Relaxed structures from a DFT study of Si on Mo's site in MoTe2 (P63/mmc)

They can include metastable forms and reference structures, such as a clean host or a free molecule. Learned potentials proposed many of the starting structures, and made any amorphous part.

A periodic cell (Mo17SiTe36, net moment 2 μB), relaxed in r2SCAN+rVV10:
54
Lattice="10.6266 0 0 5.3133 9.2029 0 0 0 14.1809" pbc="T T T"
Te 1.888 0.891 1.644
Te 10.569 4.266 1.641
Te 5.363 1.018 1.727
Te 3.559 4.102 1.745
Te 8.902 7.191 1.667
Te 12.416 7.211 1.737
Te 7.089 4.056 1.767
Te 5.288 7.168 1.761
Te 9.082 1.149 2.238
Si 11.459 2.531 3.386
Mo 3.597 2.023 3.522
Mo 5.343 5.127 3.548
Mo 8.797 5.238 3.521
Mo 12.399 5.163 3.52
Mo 7.153 8.061 3.52
Mo 6.958 2.051 3.636
Mo 14.125 8.06 3.637
Mo 10.612 8.183 3.556
Te 1.728 0.939 5.268
Te 3.537 4.089 5.315
Te 10.532 4.098 5.272
Te 8.72 0.938 5.41
Te 5.231 1.005 5.419
Te 7.087 4.115 5.358
Te 5.339 7.136 5.364
Te 12.338 7.101 5.408
Te 8.869 7.172 5.397
Te 3.531 2.044 8.831
Te 7.083 2.043 8.826
Te 10.626 2.046 8.831
Te 5.308 5.109 8.83
Te 8.855 5.108 8.835
Te 12.392 5.104 8.831
Te 7.079 8.182 8.836
Te 10.622 8.179 8.838
Te 14.167 8.18 8.825
Mo 1.77 1.026 10.63
Mo 5.314 1.031 10.622
Mo 8.857 1.024 10.618
Mo 3.542 4.091 10.623
Mo 7.084 4.088 10.623
Mo 10.628 4.09 10.631
Mo 5.31 7.159 10.624
Mo 8.854 7.159 10.626
Mo 12.404 7.159 10.621
Te 3.542 2.046 12.42
Te 7.088 2.039 12.421
Te 10.617 2.039 12.424
Te 5.311 5.109 12.419
Te 8.846 5.108 12.415
Te 12.4 5.113 12.418
Te 7.077 8.175 12.416
Te 10.628 8.18 12.411
Te 14.165 8.186 12.42

A periodic cell (Mo17SiTe36, charge +2), relaxed in r2SCAN+rVV10:
54
Lattice="10.6266 0 0 5.3133 9.2029 0 0 0 14.1809" pbc="T T T"
Te 8.891 7.182 1.632
Te 5.273 1.004 1.676
Te 7.089 4.094 1.715
Te 10.539 4.197 1.747
Te 5.321 7.15 1.709
Te 12.358 7.139 1.685
Te 1.809 0.899 1.751
Te 3.585 4.117 1.763
Te 8.895 1.04 2.102
Mo 3.619 2.037 3.545
Mo 6.878 2.1 3.549
Si 11.6 2.614 3.542
Mo 5.403 5.161 3.546
Mo 12.424 5.179 3.545
Mo 8.73 5.292 3.548
Mo 7.173 7.98 3.542
Mo 14.125 7.965 3.55
Mo 10.599 8.175 3.546
Te 8.887 1.033 5.008
Te 1.808 0.898 5.336
Te 3.584 4.116 5.327
Te 10.538 4.188 5.34
Te 5.268 1.002 5.417
Te 7.088 4.094 5.38
Te 5.325 7.147 5.383
Te 12.356 7.135 5.409
Te 8.888 7.184 5.459
Te 3.533 2.046 8.84
Te 7.086 2.038 8.837
Te 10.613 2.039 8.835
Te 5.306 5.108 8.843
Te 8.848 5.107 8.849
Te 12.393 5.106 8.839
Te 7.073 8.179 8.848
Te 14.163 8.185 8.833
Te 10.623 8.181 8.854
Mo 1.763 1.03 10.634
Mo 5.313 1.034 10.633
Mo 8.853 1.022 10.633
Mo 3.538 4.09 10.633
Mo 7.082 4.084 10.634
Mo 10.628 4.083 10.634
Mo 5.306 7.16 10.632
Mo 8.851 7.158 10.633
Mo 12.405 7.155 10.633
Te 3.534 2.045 12.427
Te 7.086 2.036 12.433
Te 10.614 2.037 12.432
Te 5.306 5.107 12.422
Te 8.848 5.104 12.419
Te 12.395 5.105 12.426
Te 7.075 8.177 12.419
Te 10.625 8.178 12.413
Te 14.163 8.184 12.428

A periodic cell (Mo17SiTe36, charge -2), relaxed in r2SCAN+rVV10 with forces of up to 0.13 eV/Å left:
54
Lattice="10.6266 0 0 5.3133 9.2029 0 0 0 14.1809" pbc="T T T"
Te 1.885 0.866 1.613
Te 10.542 4.275 1.612
Te 5.361 1.008 1.73
Te 3.504 4.072 1.736
Te 8.879 7.177 1.698
Te 12.404 7.212 1.745
Te 7.052 4.039 1.789
Te 5.248 7.154 1.788
Te 9.125 1.178 2.297
Si 11.387 2.488 3.344
Mo 3.57 1.988 3.508
Mo 5.276 5.09 3.542
Mo 8.796 5.194 3.508
Mo 12.347 5.153 3.506
Mo 7.119 8.082 3.507
Mo 6.955 2.03 3.645
Mo 10.601 8.177 3.557
Mo 14.094 8.077 3.652
Te 1.69 0.921 5.236
Te 10.492 4.065 5.244
Te 3.478 4.059 5.298
Te 7.056 4.113 5.339
Te 5.317 7.119 5.344
Te 5.227 0.995 5.419
Te 12.32 7.095 5.406
Te 8.845 7.156 5.351
Te 8.642 0.893 5.571
Te 3.519 2.036 8.836
Te 7.067 2.039 8.824
Te 10.617 2.04 8.843
Te 5.299 5.103 8.843
Te 8.844 5.104 8.845
Te 12.378 5.097 8.839
Te 7.071 8.17 8.847
Te 10.603 8.173 8.844
Te 14.157 8.17 8.819
Mo 1.767 1.016 10.643
Mo 5.301 1.029 10.633
Mo 8.839 1.014 10.617
Mo 3.53 4.082 10.634
Mo 7.075 4.079 10.64
Mo 10.616 4.091 10.647
Mo 8.842 7.15 10.647
Mo 5.298 7.155 10.641
Mo 12.395 7.155 10.628
Te 3.529 2.038 12.438
Te 7.078 2.028 12.433
Te 10.602 2.03 12.43
Te 5.298 5.102 12.435
Te 8.834 5.099 12.438
Te 12.389 5.109 12.432
Te 7.064 8.17 12.44
Te 10.62 8.176 12.425
Te 14.15 8.184 12.43

A periodic cell (Mo17SiTe36, charge -1, net moment 1 μB), relaxed in r2SCAN+rVV10:
54
Lattice="10.6266 0 0 5.3133 9.2029 0 0 0 14.1809" pbc="T T T"
Te 1.916 0.891 1.603
Te 10.583 4.288 1.603
Te 8.91 7.193 1.647
Te 5.389 1.025 1.743
Te 3.568 4.104 1.719
Te 7.098 4.048 1.783
Te 5.282 7.184 1.781
Te 12.437 7.227 1.753
Te 9.124 1.176 2.24
Si 11.4 2.494 3.318
Mo 3.595 2.038 3.501
Mo 5.332 5.119 3.545
Mo 12.412 5.151 3.497
Mo 8.809 5.253 3.506
Mo 7.177 8.062 3.505
Mo 10.607 8.176 3.553
Mo 6.997 2.037 3.651
Mo 14.127 8.105 3.657
Te 1.712 0.952 5.227
Te 10.534 4.071 5.231
Te 3.531 4.085 5.307
Te 7.099 4.118 5.347
Te 5.236 1.009 5.4
Te 5.347 7.146 5.352
Te 12.343 7.093 5.389
Te 8.873 7.171 5.395
Te 8.68 0.915 5.556
Te 3.538 2.049 8.834
Te 7.083 2.053 8.829
Te 10.635 2.05 8.834
Te 5.317 5.115 8.838
Te 8.862 5.114 8.84
Te 12.398 5.109 8.835
Te 7.087 8.185 8.841
Te 10.627 8.185 8.841
Te 14.175 8.178 8.825
Mo 1.78 1.029 10.636
Mo 5.319 1.037 10.629
Mo 8.86 1.026 10.615
Mo 3.549 4.095 10.629
Mo 7.091 4.093 10.633
Mo 10.635 4.097 10.637
Mo 5.317 7.164 10.634
Mo 8.861 7.162 10.635
Mo 12.411 7.164 10.626
Te 7.097 2.041 12.426
Te 10.622 2.042 12.425
Te 3.549 2.05 12.427
Te 5.317 5.114 12.428
Te 8.854 5.112 12.423
Te 12.407 5.119 12.423
Te 7.084 8.18 12.424
Te 10.637 8.185 12.418
Te 14.171 8.193 12.425

A periodic cell (Mo17SiTe36, charge +1, net moment 1 μB), relaxed in r2SCAN+rVV10:
54
Lattice="10.6266 0 0 5.3133 9.2029 0 0 0 14.1809" pbc="T T T"
Te 1.799 0.916 1.744
Te 5.282 1.003 1.665
Te 7.081 4.099 1.733
Te 10.551 4.179 1.737
Te 5.321 7.139 1.726
Te 8.891 7.183 1.69
Te 12.363 7.15 1.675
Te 3.56 4.103 1.77
Te 8.906 1.045 2.118
Mo 3.62 2.004 3.546
Mo 6.872 2.093 3.548
Si 11.617 2.625 3.544
Mo 5.367 5.14 3.547
Mo 8.794 5.228 3.547
Mo 12.396 5.198 3.545
Mo 14.117 7.965 3.549
Mo 7.144 8.061 3.544
Mo 10.637 8.196 3.546
Te 8.901 1.044 4.984
Te 1.797 0.913 5.344
Te 3.559 4.102 5.322
Te 5.279 1.002 5.428
Te 7.082 4.1 5.361
Te 10.551 4.174 5.353
Te 5.323 7.138 5.368
Te 12.362 7.148 5.419
Te 8.89 7.183 5.402
Te 3.533 2.044 8.841
Te 7.085 2.038 8.836
Te 10.614 2.039 8.836
Te 5.305 5.107 8.841
Te 8.848 5.108 8.845
Te 12.392 5.106 8.839
Te 7.074 8.177 8.844
Te 14.164 8.184 8.834
Te 10.623 8.18 8.851
Mo 1.763 1.027 10.633
Mo 5.313 1.031 10.634
Mo 8.853 1.022 10.633
Mo 3.538 4.089 10.633
Mo 7.082 4.085 10.633
Mo 10.625 4.085 10.634
Mo 5.307 7.16 10.632
Mo 8.852 7.158 10.633
Mo 12.404 7.156 10.633
Te 3.532 2.043 12.427
Te 7.085 2.038 12.433
Te 10.614 2.038 12.431
Te 5.306 5.107 12.424
Te 8.848 5.106 12.422
Te 12.394 5.106 12.426
Te 7.076 8.176 12.421
Te 10.625 8.177 12.416
Te 14.164 8.184 12.429

A periodic cell (Mo17SiTe36, charge +1, net moment 3 μB), relaxed in r2SCAN+rVV10 with forces of up to 0.13 eV/Å left:
54
Lattice="10.6266 0 0 5.3133 9.2029 0 0 0 14.1809" pbc="T T T"
Te 1.785 0.922 1.745
Te 5.284 1.004 1.677
Te 3.548 4.095 1.725
Te 10.555 4.171 1.74
Te 8.884 7.183 1.669
Te 12.368 7.155 1.681
Te 7.082 4.079 1.762
Te 5.3 7.15 1.756
Te 8.828 1.006 1.894
Mo 3.613 2.043 3.543
Mo 6.93 2.01 3.542
Si 11.551 2.588 3.541
Mo 5.292 5.096 3.542
Mo 8.81 5.242 3.542
Mo 12.436 5.179 3.541
Mo 7.156 8.073 3.542
Mo 14.073 8.06 3.545
Mo 10.63 8.189 3.542
Te 8.823 1.003 5.199
Te 1.785 0.922 5.339
Te 7.082 4.079 5.323
Te 10.554 4.166 5.342
Te 5.301 7.149 5.33
Te 5.285 1.003 5.408
Te 3.548 4.094 5.359
Te 8.885 7.18 5.414
Te 12.367 7.152 5.403
Te 3.521 2.036 8.839
Te 7.071 2.033 8.834
Te 10.604 2.033 8.835
Te 5.294 5.101 8.839
Te 8.837 5.1 8.841
Te 12.38 5.099 8.839
Te 7.062 8.17 8.841
Te 10.611 8.172 8.848
Te 14.153 8.175 8.833
Mo 1.753 1.018 10.631
Mo 5.302 1.024 10.631
Mo 8.84 1.015 10.631
Mo 3.527 4.083 10.632
Mo 7.07 4.078 10.632
Mo 10.612 4.081 10.632
Mo 12.392 7.15 10.631
Mo 5.295 7.152 10.632
Mo 8.838 7.15 10.631
Te 3.521 2.035 12.424
Te 7.072 2.032 12.43
Te 10.605 2.033 12.428
Te 5.295 5.101 12.424
Te 8.836 5.1 12.422
Te 12.38 5.1 12.424
Te 7.064 8.171 12.422
Te 10.612 8.171 12.414
Te 14.152 8.174 12.428

A periodic cell (Mo17SiTe36, charge +1, net moment 1 μB), relaxed in r2SCAN+rVV10:
54
Lattice="10.6266 0 0 5.3133 9.2029 0 0 0 14.1809" pbc="T T T"
Te 8.9 7.189 1.616
Te 1.893 0.875 1.663
Te 5.351 1.016 1.734
Te 3.589 4.119 1.747
Te 10.557 4.28 1.659
Te 12.409 7.201 1.744
Te 7.1 4.055 1.755
Te 5.292 7.178 1.752
Te 9.05 1.13 2.225
Si 11.473 2.54 3.394
Mo 3.603 2.044 3.524
Mo 12.422 5.159 3.522
Mo 8.736 5.298 3.53
Mo 7.179 7.982 3.526
Mo 6.952 2.059 3.638
Mo 5.383 5.149 3.556
Mo 14.128 8.051 3.64
Mo 10.58 8.164 3.56
Te 1.738 0.924 5.26
Te 3.559 4.102 5.319
Te 10.523 4.116 5.265
Te 8.71 0.932 5.42
Te 5.225 1.002 5.418
Te 7.096 4.109 5.382
Te 5.34 7.146 5.387
Te 12.333 7.095 5.406
Te 8.868 7.173 5.458
Te 3.531 2.045 8.825
Te 7.083 2.042 8.823
Te 10.626 2.045 8.825
Te 5.307 5.109 8.828
Te 8.855 5.107 8.833
Te 12.392 5.104 8.825
Te 7.077 8.183 8.834
Te 10.622 8.179 8.836
Te 14.166 8.181 8.821
Mo 1.769 1.029 10.626
Mo 5.313 1.032 10.616
Mo 8.857 1.024 10.614
Mo 3.541 4.09 10.619
Mo 7.084 4.088 10.619
Mo 10.629 4.088 10.626
Mo 5.309 7.16 10.619
Mo 8.853 7.159 10.621
Mo 12.405 7.157 10.616
Te 3.541 2.046 12.416
Te 7.087 2.038 12.416
Te 10.618 2.039 12.421
Te 5.309 5.109 12.414
Te 8.847 5.107 12.41
Te 12.4 5.112 12.415
Te 7.076 8.176 12.41
Te 10.629 8.181 12.404
Te 14.164 8.185 12.415

A periodic cell (Mo37SiTe76, net moment 2 μB), relaxed in r2SCAN+rVV10:
114
Lattice="-12.3977 -9.2029 0 -14.1688 6.1353 0 -7.0844 0 -14.1809" pbc="T T T"
Te -10.667 -2.06 -12.461
Te -28.287 -2.043 -12.453
Te -21.252 -1.978 -12.454
Te -17.688 -2.016 -12.463
Te -12.428 1.011 -12.455
Te -17.654 4.06 -12.467
Te -17.632 -8.268 -12.425
Te -26.555 -5.11 -12.405
Te -23.028 -5.11 -12.425
Te -15.898 -5.087 -12.449
Te -19.526 -5.013 -12.423
Te -24.769 -2.033 -12.428
Te -14.162 -2.037 -12.413
Te -26.554 1.019 -12.43
Te -19.467 1.035 -12.41
Te -15.932 1.021 -12.438
Te -23.028 1.05 -12.427
Te -21.263 4.099 -12.413
Te -8.857 1.026 -12.227
Mo -15.814 -7.141 -10.632
Si -18.427 -6.554 -10.647
Mo -28.345 -4.069 -10.629
Mo -24.775 -4.071 -10.628
Mo -14.149 -4.091 -10.628
Mo -21.316 -3.971 -10.631
Mo -17.643 -3.997 -10.632
Mo -8.941 -1.129 -10.616
Mo -26.541 -1.028 -10.629
Mo -23.006 -0.985 -10.629
Mo -19.451 -1.035 -10.63
Mo -15.949 -1.01 -10.628
Mo -12.387 -1.01 -10.622
Mo -14.174 2.019 -10.626
Mo -24.811 2.059 -10.627
Mo -21.253 2.053 -10.627
Mo -17.671 2.058 -10.628
Mo -10.76 2.058 -10.615
Mo -19.392 4.993 -10.631
Te -8.892 1.008 -8.962
Te -17.65 -8.261 -8.855
Te -19.529 -5.033 -8.855
Te -14.158 4.095 -8.851
Te -23.029 -5.099 -8.826
Te -15.9 -5.089 -8.813
Te -12.386 -5.119 -8.827
Te -10.673 -2.069 -8.783
Te -28.291 -2.04 -8.808
Te -24.768 -2.033 -8.83
Te -21.25 -1.981 -8.807
Te -17.69 -2.021 -8.797
Te -14.167 -2.04 -8.838
Te -23.026 1.047 -8.829
Te -19.465 1.03 -8.847
Te -15.934 1.02 -8.818
Te -12.438 1.01 -8.787
Te -21.254 4.095 -8.837
Te -17.656 4.063 -8.79
Te -19.481 -7.159 -5.344
Te -15.939 -7.156 -5.338
Te -12.397 -7.159 -5.336
Te -24.8 -4.09 -5.337
Te -21.253 -4.088 -5.342
Te -17.708 -4.092 -5.34
Te -14.169 -4.091 -5.335
Te -10.629 -4.094 -5.338
Te -23.027 -1.023 -5.338
Te -19.481 -1.022 -5.34
Te -15.938 -1.022 -5.335
Te -12.401 -1.025 -5.339
Te -8.856 -1.018 -5.349
Te -5.311 -1.02 -5.34
Te -21.254 2.041 -5.343
Te -17.711 2.046 -5.337
Te -10.623 2.043 -5.347
Te -14.172 2.051 -5.337
Te -15.939 5.112 -5.336
Mo -7.086 -2.045 -3.55
Mo -14.17 -8.18 -3.542
Mo -23.025 -5.114 -3.547
Mo -19.481 -5.113 -3.546
Mo -15.94 -5.113 -3.538
Mo -12.398 -5.114 -3.538
Mo -8.855 -5.113 -3.543
Mo -24.796 -2.045 -3.539
Mo -21.254 -2.043 -3.543
Mo -17.711 -2.046 -3.543
Mo -14.169 -2.046 -3.539
Mo -10.625 -2.044 -3.547
Mo -19.483 1.022 -3.543
Mo -15.939 1.024 -3.54
Mo -12.399 1.024 -3.548
Mo -8.854 1.023 -3.546
Mo -5.313 1.025 -3.541
Mo -17.711 4.092 -3.54
Mo -14.172 4.092 -3.536
Te -21.253 -4.092 -1.75
Te -8.853 -1.022 -1.752
Te -10.626 2.043 -1.752
Te -15.937 -7.16 -1.74
Te -12.399 -7.16 -1.741
Te -24.793 -4.091 -1.744
Te -17.714 -4.091 -1.744
Te -14.167 -4.091 -1.741
Te -10.624 -4.089 -1.746
Te -7.084 -4.089 -1.749
Te -23.024 -1.021 -1.744
Te -19.481 -1.022 -1.747
Te -15.942 -1.022 -1.744
Te -12.394 -1.02 -1.749
Te -5.318 -1.023 -1.749
Te -17.712 2.045 -1.746
Te -14.166 2.044 -1.742
Te -7.085 2.048 -1.747
Te -15.942 5.119 -1.737

A periodic cell (Mo37SiTe76, charge +2), relaxed in r2SCAN+rVV10:
114
Lattice="-12.3977 -9.2029 0 -14.1688 6.1353 0 -7.0844 0 -14.1809" pbc="T T T"
Te -23.048 -5.089 -12.471
Te -15.889 -5.08 -12.477
Te -10.678 -2.071 -12.519
Te -28.294 -2.031 -12.458
Te -21.254 -1.998 -12.46
Te -17.685 -2.033 -12.471
Te -15.95 1.023 -12.457
Te -12.457 1.012 -12.492
Te -21.251 4.076 -12.471
Te -17.664 4.061 -12.481
Te -17.617 -8.287 -12.416
Te -26.569 -5.109 -12.398
Te -19.53 -5.024 -12.411
Te -24.776 -2.035 -12.443
Te -14.158 -2.029 -12.4
Te -26.549 1.023 -12.433
Te -23.03 1.039 -12.431
Te -19.477 1.019 -12.397
Te -8.823 1.032 -12.029
Mo -15.807 -7.103 -10.633
Si -18.392 -6.551 -10.634
Mo -28.374 -4.064 -10.634
Mo -24.763 -4.068 -10.636
Mo -14.153 -4.103 -10.633
Mo -21.355 -3.99 -10.636
Mo -17.61 -4.017 -10.633
Mo -8.948 -1.294 -10.631
Mo -19.455 -1.072 -10.634
Mo -26.534 -1.031 -10.634
Mo -23.011 -1.002 -10.635
Mo -15.965 -0.995 -10.635
Mo -12.333 -0.992 -10.634
Mo -14.187 1.996 -10.636
Mo -24.796 2.094 -10.635
Mo -21.276 2.084 -10.633
Mo -17.674 2.071 -10.635
Mo -10.873 2.125 -10.634
Mo -19.423 4.939 -10.634
Te -8.83 1.03 -9.228
Te -17.617 -8.289 -8.852
Te -19.533 -5.025 -8.856
Te -14.158 -2.026 -8.869
Te -19.475 1.018 -8.87
Te -14.169 4.094 -8.872
Te -23.049 -5.086 -8.801
Te -15.887 -5.081 -8.789
Te -12.378 -5.114 -8.836
Te -28.293 -2.031 -8.809
Te -24.775 -2.037 -8.828
Te -21.254 -2 -8.81
Te -17.685 -2.033 -8.797
Te -23.03 1.038 -8.836
Te -15.949 1.023 -8.815
Te -12.456 1.014 -8.776
Te -21.249 4.075 -8.795
Te -17.662 4.06 -8.786
Te -10.681 -2.073 -8.747
Te -19.483 -7.162 -5.346
Te -15.939 -7.154 -5.338
Te -12.397 -7.156 -5.334
Te -24.806 -4.088 -5.333
Te -21.256 -4.087 -5.345
Te -17.706 -4.092 -5.342
Te -14.168 -4.091 -5.332
Te -10.63 -4.099 -5.334
Te -23.031 -1.024 -5.336
Te -19.483 -1.022 -5.342
Te -15.939 -1.023 -5.34
Te -12.401 -1.026 -5.339
Te -8.858 -1.011 -5.348
Te -5.309 -1.022 -5.335
Te -21.255 2.039 -5.344
Te -17.712 2.046 -5.338
Te -10.616 2.04 -5.349
Te -14.174 2.054 -5.337
Te -15.941 5.112 -5.335
Mo -23.024 -5.116 -3.552
Mo -19.483 -5.113 -3.554
Mo -10.623 -2.043 -3.551
Mo -7.091 -2.046 -3.554
Mo -12.396 1.026 -3.553
Mo -14.169 -8.178 -3.545
Mo -15.94 -5.113 -3.537
Mo -12.398 -5.116 -3.533
Mo -8.855 -5.114 -3.542
Mo -24.799 -2.043 -3.535
Mo -21.256 -2.044 -3.546
Mo -17.711 -2.045 -3.547
Mo -14.171 -2.043 -3.541
Mo -19.483 1.024 -3.546
Mo -15.94 1.021 -3.545
Mo -8.853 1.023 -3.542
Mo -5.313 1.027 -3.543
Mo -17.709 4.091 -3.537
Mo -14.176 4.092 -3.533
Te -21.253 -4.093 -1.756
Te -17.719 -4.09 -1.75
Te -7.083 -4.087 -1.751
Te -19.483 -1.023 -1.751
Te -12.393 -1.02 -1.753
Te -8.854 -1.024 -1.752
Te -5.321 -1.024 -1.756
Te -10.629 2.043 -1.754
Te -7.085 2.052 -1.751
Te -15.935 -7.162 -1.743
Te -12.404 -7.162 -1.737
Te -24.791 -4.095 -1.749
Te -14.17 -4.088 -1.742
Te -10.623 -4.087 -1.747
Te -23.023 -1.022 -1.744
Te -15.943 -1.022 -1.747
Te -17.711 2.039 -1.749
Te -14.166 2.038 -1.748
Te -15.943 5.125 -1.738

A periodic cell (Mo37SiTe76, charge -2), relaxed in r2SCAN+rVV10:
114
Lattice="-12.3977 -9.2029 0 -14.1688 6.1353 0 -7.0844 0 -14.1809" pbc="T T T"
Te -17.571 -8.341 -12.576
Te -19.558 -4.906 -12.577
Te -15.943 -5.115 -12.492
Te -28.303 -2.067 -12.468
Te -17.711 -2.013 -12.473
Te -21.295 -1.947 -12.477
Te -17.651 4.017 -12.479
Te -23.033 -5.164 -12.402
Te -26.549 -5.141 -12.427
Te -24.793 -2.047 -12.437
Te -14.165 -2.05 -12.428
Te -10.635 -2.01 -12.411
Te -26.577 1.018 -12.448
Te -19.49 1.042 -12.436
Te -15.922 0.992 -12.448
Te -12.372 1.007 -12.411
Te -23.059 1.063 -12.429
Te -21.307 4.11 -12.406
Te -20.984 -8.03 -11.918
Si -18.717 -6.709 -10.867
Mo -15.896 -7.173 -10.702
Mo -28.334 -4.108 -10.655
Mo -14.19 -4.11 -10.66
Mo -21.322 -3.953 -10.676
Mo -17.702 -4.049 -10.701
Mo -26.572 -1.032 -10.65
Mo -19.49 -1.015 -10.658
Mo -19.407 4.987 -10.677
Mo -24.796 -4.086 -10.637
Mo -23.041 -0.977 -10.642
Mo -15.954 -1.039 -10.644
Mo -12.413 -1.027 -10.604
Mo -17.677 2.018 -10.648
Mo -14.179 2.003 -10.632
Mo -24.848 2.057 -10.632
Mo -21.264 2.05 -10.637
Mo -8.915 -1.107 -10.536
Mo -10.727 2.034 -10.534
Te -17.784 -8.261 -8.974
Te -19.59 -5.123 -8.97
Te -15.981 -5.14 -8.882
Te -28.364 -2.054 -8.864
Te -17.736 -2.073 -8.858
Te -19.479 1.02 -8.859
Te -14.167 4.078 -8.855
Te -23.024 -5.08 -8.837
Te -12.435 -5.13 -8.849
Te -14.201 -2.08 -8.846
Te -10.692 -2.081 -8.772
Te -24.808 -2.036 -8.849
Te -21.273 -1.982 -8.84
Te -15.947 0.989 -8.836
Te -12.459 0.994 -8.772
Te -23.053 1.051 -8.843
Te -17.672 4.048 -8.839
Te -21.228 4.078 -8.835
Te -9.04 0.916 -8.625
Te -19.473 -7.157 -5.358
Te -15.94 -7.157 -5.358
Te -12.392 -7.154 -5.352
Te -24.793 -4.088 -5.352
Te -21.248 -4.086 -5.357
Te -17.709 -4.093 -5.357
Te -10.625 -4.091 -5.352
Te -23.021 -1.021 -5.354
Te -19.475 -1.019 -5.355
Te -15.936 -1.02 -5.353
Te -12.397 -1.023 -5.354
Te -8.845 -1.029 -5.361
Te -5.304 -1.017 -5.351
Te -21.246 2.047 -5.356
Te -10.625 2.054 -5.361
Te -15.936 5.117 -5.352
Te -14.168 -4.089 -5.35
Te -17.707 2.051 -5.35
Te -14.17 2.053 -5.35
Mo -14.166 -8.174 -3.558
Mo -23.021 -5.108 -3.552
Mo -19.478 -5.111 -3.556
Mo -15.94 -5.116 -3.554
Mo -12.396 -5.11 -3.551
Mo -8.848 -5.11 -3.559
Mo -24.791 -2.043 -3.552
Mo -21.248 -2.042 -3.558
Mo -17.707 -2.047 -3.557
Mo -14.169 -2.042 -3.552
Mo -10.621 -2.043 -3.559
Mo -7.076 -2.046 -3.552
Mo -19.477 1.025 -3.554
Mo -15.939 1.026 -3.553
Mo -12.395 1.027 -3.56
Mo -8.853 1.02 -3.569
Mo -14.17 4.096 -3.55
Mo -5.305 1.025 -3.55
Mo -17.705 4.096 -3.549
Te -12.394 -7.155 -1.752
Te -24.792 -4.09 -1.755
Te -21.246 -4.087 -1.757
Te -17.707 -4.091 -1.755
Te -14.17 -4.087 -1.756
Te -10.617 -4.086 -1.76
Te -7.078 -4.089 -1.756
Te -23.016 -1.017 -1.761
Te -19.475 -1.021 -1.759
Te -15.94 -1.018 -1.756
Te -12.391 -1.018 -1.761
Te -8.849 -1.019 -1.762
Te -5.307 -1.019 -1.751
Te -14.164 2.048 -1.755
Te -10.618 2.042 -1.764
Te -7.083 2.045 -1.761
Te -17.706 2.051 -1.754
Te -15.928 -7.158 -1.748
Te -15.935 5.128 -1.747

A periodic cell (Mo37SiTe76, charge -1, net moment 1 μB), relaxed in r2SCAN+rVV10:
114
Lattice="-12.3977 -9.2029 0 -14.1688 6.1353 0 -7.0844 0 -14.1809" pbc="T T T"
Te -17.542 -8.321 -12.58
Te -19.524 -4.9 -12.581
Te -15.915 -5.097 -12.498
Te -28.285 -2.054 -12.465
Te -17.691 -2.008 -12.471
Te -21.276 -1.948 -12.48
Te -17.637 4.025 -12.488
Te -23.024 -5.156 -12.393
Te -26.537 -5.129 -12.42
Te -24.773 -2.042 -12.434
Te -14.148 -2.038 -12.419
Te -10.619 -1.996 -12.406
Te -26.556 1.028 -12.44
Te -19.477 1.049 -12.427
Te -15.909 1.007 -12.44
Te -12.357 1.015 -12.406
Te -23.039 1.065 -12.423
Te -21.298 4.122 -12.389
Te -20.995 -8.027 -11.959
Si -18.698 -6.706 -10.877
Mo -15.873 -7.143 -10.699
Mo -28.332 -4.096 -10.651
Mo -14.176 -4.103 -10.653
Mo -17.671 -4.048 -10.697
Mo -21.307 -3.948 -10.67
Mo -19.474 -1.021 -10.655
Mo -19.378 4.989 -10.672
Mo -24.784 -4.076 -10.627
Mo -26.55 -1.024 -10.646
Mo -23.016 -0.981 -10.636
Mo -15.943 -1.027 -10.638
Mo -12.4 -1.018 -10.599
Mo -17.666 2.038 -10.641
Mo -14.166 2.016 -10.621
Mo -24.826 2.065 -10.624
Mo -21.254 2.056 -10.626
Mo -8.919 -1.085 -10.511
Mo -10.714 2.035 -10.517
Te -17.753 -8.243 -8.967
Te -19.56 -5.125 -8.961
Te -15.956 -5.124 -8.867
Te -17.716 -2.07 -8.851
Te -28.344 -2.038 -8.861
Te -19.463 1.024 -8.856
Te -23.014 -5.068 -8.824
Te -12.417 -5.124 -8.842
Te -14.189 -2.071 -8.84
Te -10.697 -2.092 -8.756
Te -24.786 -2.026 -8.84
Te -21.251 -1.982 -8.827
Te -23.034 1.049 -8.835
Te -15.939 1.002 -8.828
Te -12.467 0.999 -8.758
Te -21.213 4.085 -8.825
Te -17.657 4.061 -8.821
Te -14.16 4.092 -8.849
Te -8.986 0.949 -8.7
Te -15.944 -7.157 -5.352
Te -21.25 -4.088 -5.352
Te -17.713 -4.094 -5.35
Te -8.852 -1.024 -5.352
Te -21.248 2.047 -5.352
Te -10.627 2.048 -5.35
Te -19.477 -7.157 -5.348
Te -12.396 -7.155 -5.348
Te -24.796 -4.088 -5.347
Te -14.171 -4.09 -5.343
Te -10.628 -4.091 -5.348
Te -23.024 -1.022 -5.35
Te -19.478 -1.02 -5.35
Te -15.94 -1.021 -5.345
Te -12.401 -1.024 -5.345
Te -5.307 -1.015 -5.347
Te -17.709 2.05 -5.345
Te -14.173 2.051 -5.343
Te -15.939 5.117 -5.347
Mo -14.169 -8.175 -3.553
Mo -23.023 -5.109 -3.551
Mo -8.851 -5.109 -3.556
Mo -21.25 -2.042 -3.554
Mo -17.711 -2.048 -3.551
Mo -10.625 -2.044 -3.553
Mo -7.078 -2.043 -3.553
Mo -19.479 1.025 -3.551
Mo -12.4 1.026 -3.552
Mo -8.854 1.023 -3.556
Mo -19.481 -5.112 -3.549
Mo -15.944 -5.116 -3.549
Mo -12.398 -5.111 -3.547
Mo -24.795 -2.043 -3.549
Mo -14.172 -2.044 -3.547
Mo -15.941 1.025 -3.547
Mo -5.309 1.026 -3.544
Mo -17.708 4.097 -3.546
Mo -14.172 4.095 -3.546
Te -24.794 -4.09 -1.753
Te -21.25 -4.087 -1.754
Te -14.173 -4.091 -1.752
Te -10.619 -4.088 -1.757
Te -7.08 -4.088 -1.756
Te -23.019 -1.016 -1.76
Te -19.479 -1.021 -1.756
Te -15.943 -1.021 -1.751
Te -12.395 -1.02 -1.754
Te -8.852 -1.021 -1.758
Te -10.625 2.044 -1.759
Te -7.084 2.046 -1.751
Te -17.709 2.05 -1.75
Te -15.931 -7.158 -1.744
Te -12.397 -7.156 -1.749
Te -17.71 -4.092 -1.749
Te -5.311 -1.02 -1.748
Te -14.168 2.048 -1.749
Te -15.938 5.127 -1.744
